Relaxed structures: MgZnSi2O6

The amount of Ga in MgZnSi2O6 was varied, by putting it in place of one Si atom (site 2 of 2) in cells of 40 and 20 atoms. In each cell the atoms and the lattice relaxed.

Ga substituting for Si (site 2 of 2) in MgZnSi2O6 (R3), 12.5% Ga, relaxed in PBE (VASP):
{"group": "R3", "cell": {"a": 9.677, "c": 13.864}, "sites": [["Ga", "3a", 0, 0, 0.8459], ["Mg", "3a", 0, 0, 0.3601], ["Mg", "9b", 0.1661, 0.3339, 0.6952], ["O", "9b", 0.0025, 0.1862, 0.5731], ["O", "9b", 0.0036, 0.6921, 0.5725], ["O", "9b", 0.0222, 0.1612, 0.2406], ["O", "9b", 0.0225, 0.8511, 0.0956], ["O", "9b", 0.0236, 0.3507, 0.0967], ["O", "9b", 0.153, 0.6736, 0.0953], ["O", "9b", 0.1753, 0.4756, 0.5792], ["O", "9b", 0.1755, 0.1521, 0.7578], ["Si", "3a", 0, 0, 0.158], ["Si", "9b", 0.0039, 0.5017, 0.158], ["Si", "9b", 0.1667, 0.8331, 0.1727], ["Zn", "3a", 0, 0, 0.6376], ["Zn", "9b", 0.1669, 0.8311, 0.9627]]}

Ga substituting for Si (site 2 of 2) in MgZnSi2O6 (R3), 25% Ga, spin-polarized, relaxed in PBE (VASP):
20
Lattice="-4.877 0 0 -2.4385 -4.2236 0 -2.4385 -1.4079 9.2575" pbc="T T T"
Zn -2.439 -1.408 0.465
O -3.995 -4.008 1.299
O -6.351 -2.983 1.299
O -4.285 -1.456 1.299
Si -7.316 -4.224 2.21
Si -4.877 -2.816 2.431
O -5.827 -4.07 3.294
O -3.316 -3.011 3.294
O -5.488 -1.366 3.294
Mg -2.439 -1.408 4.227
Zn -7.316 -4.224 5.086
O -4.227 -4.396 5.868
O -6.571 -2.589 5.868
O -3.833 -1.462 5.868
Ga -4.877 -2.816 6.801
Si -2.439 -1.408 7.09
O -5.531 -4.274 7.994
O -3.287 -2.653 7.994
O -5.813 -1.52 7.994
Mg -7.316 -4.224 8.899
